Relaxed structures: Pt4S3Se5

In Pt4S3Se5, one S atom in 9 (site 1 of 3) was replaced by P, Cl or I. All runs used one cell of 36 atoms, in which the atoms and the lattice relaxed.

Pt4S3Se5 (P3m1), relaxed in r2SCAN+D3(BJ) (VASP):
{"group": "P3m1", "cell": {"a": 3.659, "c": 20.796}, "sites": [["Pt", "1a", 0, 0, 0.0027], ["Pt", "1a", 0, 0, 0.2483], ["Pt", "1a", 0, 0, 0.4935], ["Pt", "1a", 0, 0, 0.7574], ["S", "1b", "1/3", "2/3", 0.0589], ["S", "1b", "1/3", "2/3", 0.3055], ["S", "1c", "2/3", "1/3", 0.9465], ["Se", "1b", "1/3", "2/3", 0.5577], ["Se", "1b", "1/3", "2/3", 0.8215], ["Se", "1c", "2/3", "1/3", 0.1852], ["Se", "1c", "2/3", "1/3", 0.4295], ["Se", "1c", "2/3", "1/3", 0.6932]]}

Pt4S3Se5 (P3m1), relaxed in rev-vdW-DF2 (VASP):
{"group": "P3m1", "cell": {"a": 3.709, "c": 19.708}, "sites": [["Pt", "1a", 0, 0, 0.2441], ["Pt", "1a", 0, 0, 0.5051], ["Pt", "1a", 0, 0, 0.7512], ["Pt", "1a", 0, 0, 0.9974], ["S", "1b", "1/3", "2/3", 0.6912], ["S", "1b", "1/3", "2/3", 0.9384], ["S", "1c", "2/3", "1/3", 0.0565], ["Se", "1b", "1/3", "2/3", 0.1765], ["Se", "1b", "1/3", "2/3", 0.4376], ["Se", "1c", "2/3", "1/3", 0.3116], ["Se", "1c", "2/3", "1/3", 0.5726], ["Se", "1c", "2/3", "1/3", 0.8178]]}

P substituting for S (site 1 of 3) in Pt4S3Se5 (P3m1), 1 in 9, relaxed in r2SCAN+D3(BJ) (VASP):
{"group": "P31m", "cell": {"a": 6.371, "c": 19.965}, "sites": [["P", "1a", 0, 0, 0.0575], ["Pt", "3c", 0, 0.6666, 0.7532], ["Pt", "3c", 0, 0.6667, 0.5047], ["Pt", "3c", 0, 0.6667, 0.2392], ["Pt", "3c", 0, 0.6689, 0.0014], ["S", "2b", "1/3", "2/3", 0.0585], ["S", "3c", 0, 0.3211, 0.9425], ["S", "3c", 0, 0.3321, 0.6944], ["Se", "1a", 0, 0, 0.3059], ["Se", "1a", 0, 0, 0.5707], ["Se", "1a", 0, 0, 0.8183], ["Se", "2b", "1/3", "2/3", 0.3054], ["Se", "2b", "1/3", "2/3", 0.5707], ["Se", "2b", "1/3", "2/3", 0.8186], ["Se", "3c", 0, 0.3302, 0.1732], ["Se", "3c", 0, 0.3331, 0.4385]]}

P substituting for S (site 1 of 3) in Pt4S3Se5 (P3m1), 1 in 9, relaxed in rev-vdW-DF2 (VASP):
{"group": "P31m", "cell": {"a": 6.437, "c": 19.496}, "sites": [["P", "1a", 0, 0, 0.0579], ["Pt", "3c", 0, 0.6664, 0.7526], ["Pt", "3c", 0, 0.6667, 0.5044], ["Pt", "3c", 0, 0.6667, 0.2414], ["Pt", "3c", 0, 0.669, 0.9999], ["S", "2b", "1/3", "2/3", 0.0585], ["S", "3c", 0, 0.3213, 0.9398], ["S", "3c", 0, 0.3317, 0.6923], ["Se", "1a", 0, 0, 0.3099], ["Se", "1a", 0, 0, 0.5724], ["Se", "1a", 0, 0, 0.8196], ["Se", "2b", "1/3", "2/3", 0.3093], ["Se", "2b", "1/3", "2/3", 0.5723], ["Se", "2b", "1/3", "2/3", 0.8199], ["Se", "3c", 0, 0.3303, 0.1733], ["Se", "3c", 0, 0.3331, 0.4364]]}

Cl substituting for S (site 1 of 3) in Pt4S3Se5 (P3m1), 1 in 9, relaxed in r2SCAN+D3(BJ) (VASP):
{"group": "P31m", "cell": {"a": 6.359, "c": 20.72}, "sites": [["Cl", "1a", 0, 0, 0.0573], ["Pt", "3c", 0, 0.6577, 0.991], ["Pt", "3c", 0, 0.6658, 0.7508], ["Pt", "3c", 0, 0.6666, 0.5077], ["Pt", "3c", 0, 0.6666, 0.2471], ["S", "2b", "1/3", "2/3", 0.0478], ["S", "3c", 0, 0.3294, 0.9358], ["S", "3c", 0, 0.3331, 0.6937], ["Se", "1a", 0, 0, 0.3112], ["Se", "1a", 0, 0, 0.5717], ["Se", "1a", 0, 0, 0.8144], ["Se", "2b", "1/3", "2/3", 0.311], ["Se", "2b", "1/3", "2/3", 0.5715], ["Se", "2b", "1/3", "2/3", 0.8135], ["Se", "3c", 0, 0.3335, 0.4436], ["Se", "3c", 0, 0.3348, 0.1829]]}

Cl substituting for S (site 1 of 3) in Pt4S3Se5 (P3m1), 1 in 9, relaxed in rev-vdW-DF2 (VASP):
{"group": "P31m", "cell": {"a": 6.44, "c": 19.799}, "sites": [["Cl", "1a", 0, 0, 0.0604], ["Pt", "3c", 0, 0.6579, 0.9915], ["Pt", "3c", 0, 0.6655, 0.7501], ["Pt", "3c", 0, 0.6664, 0.5062], ["Pt", "3c", 0, 0.6666, 0.2485], ["S", "2b", "1/3", "2/3", 0.0507], ["S", "3c", 0, 0.3278, 0.9337], ["S", "3c", 0, 0.3324, 0.6908], ["Se", "1a", 0, 0, 0.3155], ["Se", "1a", 0, 0, 0.5734], ["Se", "1a", 0, 0, 0.8174], ["Se", "2b", "1/3", "2/3", 0.3151], ["Se", "2b", "1/3", "2/3", 0.5731], ["Se", "2b", "1/3", "2/3", 0.8159], ["Se", "3c", 0, 0.3333, 0.4393], ["Se", "3c", 0, 0.3353, 0.1812]]}

I substituting for S (site 1 of 3) in Pt4S3Se5 (P3m1), 1 in 9, relaxed in r2SCAN+D3(BJ) (VASP):
{"group": "P31m", "cell": {"a": 6.364, "c": 21.274}, "sites": [["I", "1a", 0, 0, 0.0627], ["Pt", "3c", 0, 0.6591, 0.9817], ["Pt", "3c", 0, 0.6661, 0.7465], ["Pt", "3c", 0, 0.6666, 0.5102], ["Pt", "3c", 0, 0.6674, 0.257], ["S", "2b", "1/3", "2/3", 0.0365], ["S", "3c", 0, 0.3242, 0.9269], ["S", "3c", 0, 0.3325, 0.691], ["Se", "1a", 0, 0, 0.3195], ["Se", "1a", 0, 0, 0.5724], ["Se", "1a", 0, 0, 0.8083], ["Se", "2b", "1/3", "2/3", 0.319], ["Se", "2b", "1/3", "2/3", 0.5723], ["Se", "2b", "1/3", "2/3", 0.8078], ["Se", "3c", 0, 0.3333, 0.4478], ["Se", "3c", 0, 0.3356, 0.1942]]}

I substituting for S (site 1 of 3) in Pt4S3Se5 (P3m1), 1 in 9, relaxed in rev-vdW-DF2 (VASP):
{"group": "P31m", "cell": {"a": 6.446, "c": 20.319}, "sites": [["I", "1a", 0, 0, 0.065], ["Pt", "3c", 0, 0.6588, 0.9813], ["Pt", "3c", 0, 0.6658, 0.7463], ["Pt", "3c", 0, 0.6664, 0.5096], ["Pt", "3c", 0, 0.6678, 0.2579], ["S", "2b", "1/3", "2/3", 0.0385], ["S", "3c", 0, 0.3237, 0.9241], ["S", "3c", 0, 0.3317, 0.6886], ["Se", "1a", 0, 0, 0.3236], ["Se", "1a", 0, 0, 0.575], ["Se", "1a", 0, 0, 0.8118], ["Se", "2b", "1/3", "2/3", 0.3226], ["Se", "2b", "1/3", "2/3", 0.5746], ["Se", "2b", "1/3", "2/3", 0.8103], ["Se", "3c", 0, 0.333, 0.4444], ["Se", "3c", 0, 0.3363, 0.1921]]}
